RuBC (P21/m)

RuBC was derived from RuB2 (Pmmn) by making a 2 + 2 superlattice of B and C (100) planes.

Method
r2SCAN: meta-GGA DFT (VASP), gave the structure
PBEsol: plane-wave DFT (VASP), relaxed for itself
MACE-MPA-0: machine-learned potential, relaxed for itself

Computing times, on virtual CPUs of a shared Intel Xeon server
Method | k-points | One run
r2SCAN (VASP) | 8×7×6 | not given
r2SCAN (GPAW) | 8×7×6 | 5.2 min on 8 CPUs
PBEsol (VASP) | 8×7×6 | not given
revTPSS (VASP) | 8×7×6 | not given
TM (VASP) | 8×7×6 | not given
MACE-MPA-0 | n/a | under 1 s on 1 CPU
One run is the wall time to compute the 12-atom cell from scratch, at fixed geometry with those k-points, plus any analysis of its bands, orbitals and charges, which differs between methods.

The formation energy's elemental references include diamond-cubic C. The density of states is a broadened average over interpolated bands, and can be 20% or more from the value at the Fermi level itself.

Structure
The crystal is monoclinic (P21/m). Its primitive cell in POSCAR format:
RuBC
1.0
0 -4.0843 0.2616
-4.3417 0 0
0 0.3591 -6.0484
C B Ru
4 4 4
Direct
0.3394 0.6682 0.7853
0.6606 0.8318 0.4647
0.3394 0.3318 0.7853
0.6606 0.1682 0.4647
0.3884 0.7063 0.2626
0.6116 0.7937 0.9874
0.3884 0.2937 0.2626
0.6116 0.2063 0.9874
0.8158 0.5 0.7117
0.8702 0.5 0.2354
0.1298 0 0.0146
0.1842 0 0.5383

Properties
Method | Formation energy (eV/atom) | Volume per atom (Å³) | Bulk modulus (GPa) | Density of states within 0.4 eV of E_F (states/eV per atom)
r2SCAN | 0.332 | 8.90 | n/a | 0.40
PBEsol | 0.317 | 8.72 | n/a | 0.41
MACE-MPA-0 | 0.285 | 8.71 | 218 | n/a

It has no band gap in r2SCAN, and the states at the Fermi level are mainly Ru d.

Stability
At 0 K, MACE-MPA-0 finds no imaginary vibration in a supercell of 48 atoms. In r2SCAN it is unstable against its elements.